Relaxed structures: MgCu2In

Films of MgCu2In were cut with (10-10) or (11-20) faces. Each has the bulk's composition, and bare surfaces. Indices refer to the conventional cell of the ordered crystal (P63/mmc). The in-plane lattice was held at the bulk's, and all atoms relaxed.

MgCu2In (P63/mmc), relaxed in PBEsol:
{"group": "P6_3/mmc", "cell": {"a": 4.368, "c": 7.861}, "sites": [["Cu", "4f", "1/3", "2/3", 0.5915], ["In", "2a", 0, 0, 0], ["Mg", "2c", "1/3", "2/3", 0.25]]}

MgCu2In (P63/mmc), relaxed in r2SCAN+D3(BJ)-ATM:
{"group": "P6_3/mmc", "cell": {"a": 4.367, "c": 7.86}, "sites": [["Cu", "4f", "1/3", "2/3", 0.5917], ["In", "2a", 0, 0, 0], ["Mg", "2c", "1/3", "2/3", 0.25]]}

The (10-10) surface of MgCu2In (P63/mmc), 11.3 Å film, relaxed in r2SCAN:
24
Lattice="4.3853 0 0 0 7.907 0 0 0 23.0553" pbc="T T F"
Mg 0 1.977 6.663
Cu 0 4.748 6.711
Cu 0 7.113 6.711
In 2.193 0.045 7.596
In 2.193 3.909 7.596
Cu 0 0.711 9.031
Cu 0 3.242 9.031
Mg 0 5.93 9.127
Cu 2.193 4.665 10.197
Cu 2.193 7.196 10.197
Mg 2.193 1.977 10.308
In 0 0 11.528
In 0 3.954 11.528
Mg 2.193 5.93 12.747
Cu 2.193 0.711 12.859
Cu 2.193 3.242 12.859
Mg 0 1.977 13.929
Cu 0 4.665 14.024
Cu 0 7.196 14.024
In 2.193 3.999 15.459
In 2.193 7.862 15.459
Cu 0 0.794 16.344
Cu 0 3.159 16.344
Mg 0 5.93 16.392

The (10-10) surface of MgCu2In (P63/mmc), 11.3 Å film, relaxed in PBEsol:
24
Lattice="4.3682 0 0 0 7.8606 0 0 0 23.0553" pbc="T T F"
Mg 0 1.965 6.665
Cu 0 4.715 6.716
Cu 0 7.076 6.716
In 2.184 0.027 7.619
In 2.184 3.903 7.619
Cu 0 0.708 9.037
Cu 0 3.223 9.037
Mg 0 5.895 9.131
Cu 2.184 4.639 10.209
Cu 2.184 7.152 10.209
Mg 2.184 1.965 10.305
In 0 0 11.528
In 0 3.93 11.528
Cu 2.184 0.709 12.846
Cu 2.184 3.222 12.846
Mg 2.184 5.895 12.75
Mg 0 1.965 13.924
Cu 0 4.638 14.018
Cu 0 7.153 14.018
In 2.184 3.957 15.436
In 2.184 7.834 15.436
Cu 0 0.785 16.339
Cu 0 3.146 16.339
Mg 0 5.895 16.39

The (10-10) surface of MgCu2In (P63/mmc), 11.3 Å film, relaxed in r2SCAN+D3(BJ)-ATM:
24
Lattice="4.3668 0 0 0 7.8598 0 0 0 23.0553" pbc="T T F"
Mg 0 1.965 6.667
Cu 0 4.717 6.716
Cu 0 7.073 6.716
In 2.183 0.052 7.608
In 2.183 3.878 7.608
Cu 0 0.708 9.041
Cu 0 3.222 9.041
Mg 0 5.895 9.132
Cu 2.183 4.636 10.199
Cu 2.183 7.154 10.199
Mg 2.183 1.965 10.318
In 0 0 11.528
In 0 3.93 11.528
Mg 2.183 5.895 12.738
Cu 2.183 0.706 12.856
Cu 2.183 3.224 12.856
Mg 0 1.965 13.923
Cu 0 4.638 14.014
Cu 0 7.152 14.014
In 2.183 3.982 15.447
In 2.183 7.808 15.447
Cu 0 0.787 16.339
Cu 0 3.143 16.339
Mg 0 5.895 16.389

The (11-20) surface of MgCu2In (P63/mmc), 10.9 Å film, relaxed in r2SCAN:
40
Lattice="7.907 0 0 0 7.5956 0 0 0 21.7081" pbc="T T F"
In 0 3.798 6.229
In 3.954 3.798 6.229
Mg 5.93 1.222 6.488
Mg 1.977 6.374 6.488
Cu 0.748 1.281 6.568
Cu 3.206 1.281 6.568
Cu 4.702 6.315 6.568
Cu 7.159 6.315 6.568
Cu 4.672 2.572 8.597
Cu 7.189 2.572 8.597
Cu 0.718 5.024 8.597
Cu 3.236 5.024 8.597
In 0 0 8.699
In 3.954 0 8.699
Mg 1.977 2.576 8.671
Mg 5.93 5.019 8.671
Cu 0.742 1.282 10.854
Cu 3.211 1.282 10.854
Mg 5.93 1.308 10.854
In 0 3.798 10.854
In 3.954 3.798 10.854
Mg 1.977 6.288 10.854
Cu 4.696 6.314 10.854
Cu 7.165 6.314 10.854
In 0 0 13.009
In 3.954 0 13.009
Mg 1.977 2.576 13.037
Mg 5.93 5.019 13.037
Cu 4.672 2.572 13.111
Cu 7.189 2.572 13.111
Cu 0.718 5.024 13.111
Cu 3.236 5.024 13.111
Cu 0.748 1.281 15.14
Cu 3.206 1.281 15.14
Cu 4.702 6.315 15.14
Cu 7.159 6.315 15.14
Mg 5.93 1.222 15.22
Mg 1.977 6.374 15.22
In 0 3.798 15.479
In 3.954 3.798 15.479

The (11-20) surface of MgCu2In (P63/mmc), 10.9 Å film, relaxed in PBEsol:
40
Lattice="7.8606 0 0 0 7.566 0 0 0 21.7081" pbc="T T F"
In 0 3.783 6.244
In 3.93 3.783 6.244
Mg 5.895 1.21 6.49
Mg 1.965 6.356 6.49
Cu 0.739 1.275 6.577
Cu 3.192 1.275 6.577
Cu 4.669 6.291 6.577
Cu 7.122 6.291 6.577
Cu 4.643 2.562 8.603
Cu 7.148 2.562 8.603
Cu 0.713 5.004 8.603
Cu 3.217 5.004 8.603
In 0 0 8.705
In 3.93 0 8.705
Mg 1.965 2.562 8.674
Mg 5.895 5.004 8.674
Cu 0.735 1.276 10.854
Cu 3.195 1.276 10.854
Mg 5.895 1.304 10.854
In 0 3.783 10.854
In 3.93 3.783 10.854
Mg 1.965 6.262 10.854
Cu 4.665 6.29 10.854
Cu 7.126 6.29 10.854
In 0 0 13.003
In 3.93 0 13.003
Mg 1.965 2.562 13.034
Mg 5.895 5.004 13.034
Cu 4.643 2.562 13.106
Cu 7.148 2.562 13.106
Cu 0.713 5.004 13.106
Cu 3.217 5.004 13.106
Cu 0.739 1.275 15.131
Cu 3.192 1.275 15.131
Cu 4.669 6.291 15.131
Cu 7.122 6.291 15.131
Mg 5.895 1.21 15.218
Mg 1.965 6.356 15.218
In 0 3.783 15.465
In 3.93 3.783 15.465

The (11-20) surface of MgCu2In (P63/mmc), 10.9 Å film, relaxed in r2SCAN+D3(BJ)-ATM:
40
Lattice="7.8598 0 0 0 7.5635 0 0 0 21.7081" pbc="T T F"
In 0 3.782 6.235
In 3.93 3.782 6.235
Mg 5.895 1.225 6.496
Mg 1.965 6.338 6.496
Cu 0.741 1.27 6.576
Cu 3.189 1.27 6.576
Cu 4.671 6.294 6.576
Cu 7.119 6.294 6.576
Cu 4.642 2.563 8.605
Cu 7.148 2.563 8.605
Cu 0.712 5 8.605
Cu 3.218 5 8.605
In 0 0 8.706
In 3.93 0 8.706
Mg 1.965 2.562 8.678
Mg 5.895 5.001 8.678
Cu 0.736 1.276 10.854
Cu 3.194 1.276 10.854
Mg 5.895 1.302 10.854
In 0 3.782 10.854
In 3.93 3.782 10.854
Mg 1.965 6.261 10.854
Cu 4.666 6.288 10.854
Cu 7.124 6.288 10.854
In 0 0 13.002
In 3.93 0 13.002
Mg 1.965 2.562 13.03
Mg 5.895 5.001 13.03
Cu 4.642 2.563 13.103
Cu 7.148 2.563 13.103
Cu 0.712 5 13.103
Cu 3.218 5 13.103
Cu 0.741 1.27 15.132
Cu 3.189 1.27 15.132
Cu 4.671 6.294 15.132
Cu 7.119 6.294 15.132
Mg 5.895 1.225 15.212
Mg 1.965 6.338 15.212
In 0 3.782 15.473
In 3.93 3.782 15.473
